Relaxed structures: TaW3Se6Te2

In TaW3Se6Te2, every Ta atom was replaced by V or Nb. Each began in the structure of TaW3Se6Te2, and the atoms and the lattice relaxed within its symmetry.

TaW3Se6Te2 (P-6m2), relaxed in r2SCAN+D3(BJ) (VASP):
{"group": "P-6m2", "cell": {"a": 3.352, "c": 27.0}, "sites": [["Se", "2g", 0, 0, 0.1984], ["Se", "2g", 0, 0, 0.3205], ["Se", "2h", "1/3", "2/3", 0.439], ["Ta", "1a", 0, 0, 0], ["Te", "2h", "1/3", "2/3", 0.0739], ["W", "1b", 0, 0, 0.5], ["W", "2h", "1/3", "2/3", 0.2595]]}

VW3Se6Te2 (P-6m2), spin-polarized, relaxed in rev-vdW-DF2 (VASP):
{"group": "P-6m2", "cell": {"a": 3.348, "c": 26.691}, "sites": [["Se", "2g", 0, 0, 0.1935], ["Se", "2g", 0, 0, 0.3187], ["Se", "2h", "1/3", "2/3", 0.4374], ["Te", "2h", "1/3", "2/3", 0.0689], ["V", "1a", 0, 0, 0], ["W", "1b", 0, 0, 0.5], ["W", "2h", "1/3", "2/3", 0.2561]]}

NbW3Se6Te2 (P-6m2), relaxed in rev-vdW-DF2 (VASP):
{"group": "P-6m2", "cell": {"a": 3.353, "c": 27.053}, "sites": [["Nb", "1a", 0, 0, 0], ["Se", "2g", 0, 0, 0.1978], ["Se", "2g", 0, 0, 0.3212], ["Se", "2h", "1/3", "2/3", 0.4383], ["Te", "2h", "1/3", "2/3", 0.0747], ["W", "1b", 0, 0, 0.5], ["W", "2h", "1/3", "2/3", 0.2596]]}
